Computed properties of LuVIn (Fmm2)

This crystal was modelled from ScVCd (I4mm; itself made from Ti2Cd by substitution) by replacing Sc by Lu, then replacing Cd by In.

How was it computed?
Our DFT code relaxed the cell in PBEsol, with our DFT code's soft PAW datasets, plane waves to 420 eV, Gaussian smearing of 0.1 eV. That geometry also served for SCAN (VASP). A copy was also relaxed with the machine-learned potential MACE-MPA-0.

Computing times, on virtual CPUs of a shared Intel Xeon (Granite Rapids) server
Method | k-points | One run
PBEsol (our DFT code) | 8×8×8 | 82 s on 8 CPUs
SCAN (VASP) | 8×8×8 | not given
MACE-MPA-0 | n/a | under 1 s on 1 CPU
One run is the wall time to compute the 6-atom cell from scratch, at fixed geometry with those k-points, plus any analysis of its bands, orbitals and charges, which differs between methods.

The relaxed crystal lies within 0.1 Å of the higher symmetry I4mm. In a test of crystals so near a higher symmetry, about one in twenty had stopped over 1 meV per atom short of its minimum. The density of states is a broadened average over interpolated bands, and can be 20% or more from the value at the Fermi level itself. Bulk LuVIn was computed with one antiparallel order, which can lower its symmetry. At its relaxed geometry under PBEsol, the parallel order ends about 225 meV per magnetic atom higher, and no other order was tried.

Where are the atoms?
The crystal is orthorhombic, Fmm2 (No. 42), with a = 4.814 Å, b = 4.831 Å, c = 10.629 Å. Its sites are Lu 4a (0, 0, 0.6772); V 4a (0, 0, 0.3391); In 4a (0, 0, 0.9838).

What does the calculation predict?
Formation energy (eV/atom): PBEsol gives 0.027, MACE-MPA-0 gives 0.070
Volume per atom (Å³): PBEsol gives 20.60, MACE-MPA-0 gives 21.53
Bulk modulus (GPa): MACE-MPA-0 gives 60
Density of states within 0.4 eV of E_F (states/eV per atom): PBEsol gives 0.70, SCAN gives 0.52

It has no band gap in PBEsol. Local-orbital PBE in the program CP2K has no result, as it didn't converge within the allowed steps.

What is known of its stability?
At 0 K, MACE-MPA-0 finds no imaginary vibration in a supercell of 48 atoms. In PBEsol it is unstable against its elements.